Relaxed structures: In3AlO6

In In3AlO6, one In atom in 12 (site 1 of 3) was replaced by Cd, Sn or W. All runs used one cell of 40 atoms, in which the atoms and the lattice relaxed.

Cd substituting for In (site 1 of 3) in In3AlO6 (R3), 1 in 12, spin-polarized, relaxed in LDA (VASP):
{"group": "R3", "cell": {"a": 10.602, "c": 13.973}, "sites": [["Al", "3a", 0, 0, 0.1505], ["Al", "9b", 0.001, 0.5007, 0.1509], ["Cd", "3a", 0, 0, 0.6387], ["In", "3a", 0, 0, 0.3646], ["In", "3a", 0, 0, 0.8541], ["In", "9b", 0.0007, 0.5005, 0.6428], ["In", "9b", 0.0007, 0.5002, 0.3648], ["In", "9b", 0.0011, 0.5006, 0.8587], ["O", "9b", 0.0006, 0.6871, 0.4168], ["O", "9b", 0.02, 0.1663, 0.0846], ["O", "9b", 0.0286, 0.3384, 0.5775], ["O", "9b", 0.0308, 0.8327, 0.5759], ["O", "9b", 0.1434, 0.1361, 0.2429], ["O", "9b", 0.1473, 0.4805, 0.0853], ["O", "9b", 0.1617, 0.6897, 0.5762], ["O", "9b", 0.171, 0.0197, 0.7543]]}

Sn substituting for In (site 1 of 3) in In3AlO6 (R3), 1 in 12, relaxed in LDA (VASP):
{"group": "R3", "cell": {"a": 10.619, "c": 13.917}, "sites": [["Al", "3a", 0, 0, 0.1507], ["Al", "9b", 0.1663, 0.3336, 0.4832], ["In", "3a", 0, 0, 0.3654], ["In", "3a", 0, 0, 0.8663], ["In", "9b", 0.1659, 0.3334, 0.1921], ["In", "9b", 0.1669, 0.3352, 0.9751], ["In", "9b", 0.1671, 0.8305, 0.6998], ["O", "9b", 0.0011, 0.6897, 0.4185], ["O", "9b", 0.0019, 0.1891, 0.4171], ["O", "9b", 0.0218, 0.1658, 0.083], ["O", "9b", 0.0273, 0.8447, 0.579], ["O", "9b", 0.032, 0.3406, 0.575], ["O", "9b", 0.1425, 0.137, 0.2424], ["O", "9b", 0.1578, 0.691, 0.5757], ["O", "9b", 0.1622, 0.019, 0.7493], ["Sn", "3a", 0, 0, 0.6473]]}

W substituting for In (site 1 of 3) in In3AlO6 (R3), 1 in 12, spin-polarized, relaxed in LDA (VASP):
{"group": "R3", "cell": {"a": 10.613, "c": 13.823}, "sites": [["Al", "3a", 0, 0, 0.1512], ["Al", "9b", 0, 0.4991, 0.1495], ["In", "3a", 0, 0, 0.3675], ["In", "3a", 0, 0, 0.865], ["In", "9b", 0.1671, 0.3351, 0.194], ["In", "9b", 0.1672, 0.335, 0.9754], ["In", "9b", 0.1677, 0.8311, 0.7001], ["O", "9b", 0.0011, 0.6899, 0.4185], ["O", "9b", 0.0014, 0.1893, 0.4171], ["O", "9b", 0.0226, 0.1661, 0.0833], ["O", "9b", 0.0286, 0.8501, 0.5791], ["O", "9b", 0.0326, 0.3421, 0.5743], ["O", "9b", 0.1423, 0.1374, 0.2433], ["O", "9b", 0.158, 0.6907, 0.5746], ["O", "9b", 0.1644, 0.0222, 0.746], ["W", "3a", 0, 0, 0.6502]]}
